Relaxed structures: SiC

In SiC, every Si atom was replaced by Zr, Nb, Sn or Ta. Each began in the structure of SiC, and the atoms and the lattice relaxed within its symmetry.

ZrC (R3m), relaxed in rev-vdW-DF2 (VASP):
{"group": "R3m", "cell": {"a": 3.294, "c": 17.036}, "sites": [["C", "3a", 0, 0, 0.124], ["C", "3a", 0, 0, 0.2934], ["Zr", "3a", 0, 0, 0.7042], ["Zr", "3a", 0, 0, 0.8784]]}

NbC (R3m), unstable to distortion according to a learned potential, relaxed in rev-vdW-DF2 (VASP):
{"group": "R3m", "cell": {"a": 3.2, "c": 17.497}, "sites": [["C", "3a", 0, 0, 0.7879], ["C", "3a", 0, 0, 0.9394], ["Nb", "3a", 0, 0, 0.0557], ["Nb", "3a", 0, 0, 0.217]]}
